Crystal record: La2AgAuO6 (C2)

La2AgAuO6 was derived from LaCuO3 (Ama2) by replacing Cu by Ag, then making a 2 + 2 superlattice of Ag and Au (100) planes (on the ordered crystal's own axes).

Structure relaxed by r2SCAN in the program VASP. Also run on that structure: the hybrid HSE06 (Quantum ESPRESSO).

Computing times, on virtual CPUs of a shared Intel Xeon server
Method | k-points | One run
r2SCAN (VASP) | 6×6×2 | not given
HSE06 (Quantum ESPRESSO) | 3×3×1 | 27 min on 16 CPUs
PBEsol0 (VASP) | 3×3×1 | not given
One run is the wall time to compute the 20-atom cell from scratch, at fixed geometry with those k-points, plus any analysis of its bands, orbitals and charges, which differs between methods.

The HSE06 k-mesh misses a band edge, which was reached by a step of 0.19 eV along the r2SCAN bands. Optical values are for the mean permittivity over polarisations, from direct transitions, broadened by 0.1 eV or more, and lack excitons, local fields and phonons. They have a k-mesh of their own (8×8×4), which can leave them a few per cent off. For HSE06 they come from the transitions of r2SCAN, all moved by the difference between the direct gaps, which can jump by a few tenths of an eV where that gap changes its k-point or its bands. The onset of absorption is not the band gap. In tests on known crystals, it was typically 23% too low in PBEsol and 8% too low in r2SCAN, but 9% too high with the hybrid HSE06.

{"space_group": "C2 (No. 5)", "abc_angstrom": [13.142, 4.016, 11.411], "angles": [90, 90.05, 90], "sites": [["O", "4c", 0.0004, 0.0995, 0.7503], ["O", "2b", 0, 0.095, 0.5], ["O", "2a", 0, 0.1042, 0], ["O", "4c", 0.1699, 0.5251, 0.2526], ["O", "4c", 0.3284, 0.0221, 0.2467], ["O", "4c", 0.3295, 0.0224, 0.5029], ["O", "4c", 0.3288, 0.0252, 0.0033], ["Au", "4c", 0.079, 0.339, 0.3749], ["Ag", "4c", 0.078, 0.3501, 0.875], ["La", "4c", 0.1686, 0.0107, 0.6257], ["La", "4c", 0.1686, 0.0135, 0.1242]]}

Property | r2SCAN | HSE06
Band gap (eV) | 1.34 | 2.40
Formation energy (eV/atom) | −2.097 | n/a
Volume per atom (Å³) | 15.06 | n/a
Onset of strong absorption (10 per μm), in eV | 2.00 | 2.96

In r2SCAN the gap is direct in this ordered cell; the valence edge is mainly O p and Au d; the conduction edge is mainly O p and Ag d. The hybrid PBEsol0 in the program VASP disagrees on the band gap, giving 3.19 eV.

At 0 K, the machine-learned potential MACE-MPA-0 finds no imaginary vibration in a supercell of 80 atoms.